Relaxed structures: AgCuSe6

Biaxial strain was applied to AgCuSe6 in the (100) plane. Positive strain is tensile. Indices refer to the conventional cell of the ordered crystal (C2/m). The atoms and the rest of the lattice relaxed, so that the only stress is the imposed one.

AgCuSe6 (C2/m), relaxed in rev-vdW-DF2 (VASP):
{"group": "C2/m", "cell": {"a": 14.414, "b": 3.775, "c": 7.218, "beta": 98.77}, "sites": [["Ag", "2a", 0, 0, 0], ["Cu", "2c", 0, 0, 0.5], ["Se", "4i", 0.0995, 0.5, 0.4648], ["Se", "4i", 0.1202, 0.5, 0.9409], ["Se", "4i", 0.2108, 0.5, 0.2401]]}

AgCuSe6 (C2/m), -2% biaxial strain in the (100) plane, relaxed in r2SCAN+rVV10 (VASP):
{"group": "C2/m", "cell": {"a": 14.9, "b": 3.683, "c": 7.078, "beta": 98.29}, "sites": [["Ag", "2a", 0, 0, 0], ["Cu", "2c", 0, 0, 0.5], ["Se", "4i", 0.0972, 0.5, 0.4681], ["Se", "4i", 0.1216, 0.5, 0.949], ["Se", "4i", 0.2052, 0.5, 0.2496]]}

AgCuSe6 (C2/m), -2% biaxial strain in the (100) plane, relaxed in rev-vdW-DF2 (VASP):
{"group": "C2/m", "cell": {"a": 14.743, "b": 3.7, "c": 7.074, "beta": 98.01}, "sites": [["Ag", "2a", 0, 0, 0], ["Cu", "2c", 0, 0, 0.5], ["Se", "4i", 0.0997, 0.5, 0.472], ["Se", "4i", 0.1225, 0.5, 0.9436], ["Se", "4i", 0.2107, 0.5, 0.2459]]}

AgCuSe6 (C2/m), -1% biaxial strain in the (100) plane, relaxed in r2SCAN+rVV10 (VASP):
{"group": "C2/m", "cell": {"a": 14.736, "b": 3.72, "c": 7.15, "beta": 98.56}, "sites": [["Ag", "2a", 0, 0, 0], ["Cu", "2c", 0, 0, 0.5], ["Se", "4i", 0.0971, 0.5, 0.4646], ["Se", "4i", 0.1206, 0.5, 0.948], ["Se", "4i", 0.2053, 0.5, 0.2466]]}

AgCuSe6 (C2/m), -1% biaxial strain in the (100) plane, relaxed in rev-vdW-DF2 (VASP):
{"group": "C2/m", "cell": {"a": 14.572, "b": 3.738, "c": 7.146, "beta": 98.41}, "sites": [["Ag", "2a", 0, 0, 0], ["Cu", "2c", 0, 0, 0.5], ["Se", "4i", 0.0996, 0.5, 0.4682], ["Se", "4i", 0.1212, 0.5, 0.942], ["Se", "4i", 0.2108, 0.5, 0.2428]]}

AgCuSe6 (C2/m), +1% biaxial strain in the (100) plane, relaxed in r2SCAN+rVV10 (VASP):
{"group": "C2/m", "cell": {"a": 14.438, "b": 3.796, "c": 7.293, "beta": 99.06}, "sites": [["Ag", "2a", 0, 0, 0], ["Cu", "2c", 0, 0, 0.5], ["Se", "4i", 0.0966, 0.5, 0.4584], ["Se", "4i", 0.119, 0.5, 0.9473], ["Se", "4i", 0.2056, 0.5, 0.2422]]}

AgCuSe6 (C2/m), +1% biaxial strain in the (100) plane, relaxed in rev-vdW-DF2 (VASP):
{"group": "C2/m", "cell": {"a": 14.262, "b": 3.813, "c": 7.289, "beta": 99.14}, "sites": [["Ag", "2a", 0, 0, 0], ["Cu", "2c", 0, 0, 0.5], ["Se", "4i", 0.0992, 0.5, 0.4616], ["Se", "4i", 0.1192, 0.5, 0.9401], ["Se", "4i", 0.2109, 0.5, 0.2379]]}

AgCuSe6 (C2/m), +2% biaxial strain in the (100) plane, relaxed in r2SCAN+rVV10 (VASP):
{"group": "C2/m", "cell": {"a": 14.302, "b": 3.833, "c": 7.365, "beta": 99.28}, "sites": [["Ag", "2a", 0, 0, 0], ["Cu", "2c", 0, 0, 0.5], ["Se", "4i", 0.0962, 0.5, 0.4557], ["Se", "4i", 0.1185, 0.5, 0.9475], ["Se", "4i", 0.2057, 0.5, 0.2406]]}

AgCuSe6 (C2/m), +2% biaxial strain in the (100) plane, relaxed in rev-vdW-DF2 (VASP):
{"group": "C2/m", "cell": {"a": 14.11, "b": 3.851, "c": 7.361, "beta": 99.51}, "sites": [["Ag", "2a", 0, 0, 0], ["Cu", "2c", 0, 0, 0.5], ["Se", "4i", 0.0989, 0.5, 0.4585], ["Se", "4i", 0.1184, 0.5, 0.9396], ["Se", "4i", 0.211, 0.5, 0.2361]]}

AgCuSe6 (C2/m), +2% biaxial strain in the (100) plane, other dimensions held, relaxed in r2SCAN+rVV10 (VASP):
{"group": "C2/m", "cell": {"a": 14.592, "b": 3.833, "c": 7.366, "beta": 98.99}, "sites": [["Ag", "2a", 0, 0, 0], ["Cu", "2c", 0, 0, 0.5], ["Se", "4i", 0.0952, 0.5, 0.4582], ["Se", "4i", 0.1178, 0.5, 0.9514], ["Se", "4i", 0.203, 0.5, 0.2436]]}

AgCuSe6 (C2/m), +2% biaxial strain in the (100) plane, other dimensions held, relaxed in rev-vdW-DF2 (VASP):
{"group": "C2/m", "cell": {"a": 14.421, "b": 3.851, "c": 7.362, "beta": 98.94}, "sites": [["Ag", "2a", 0, 0, 0], ["Cu", "2c", 0, 0, 0.5], ["Se", "4i", 0.0978, 0.5, 0.4615], ["Se", "4i", 0.1182, 0.5, 0.9445], ["Se", "4i", 0.208, 0.5, 0.2392]]}
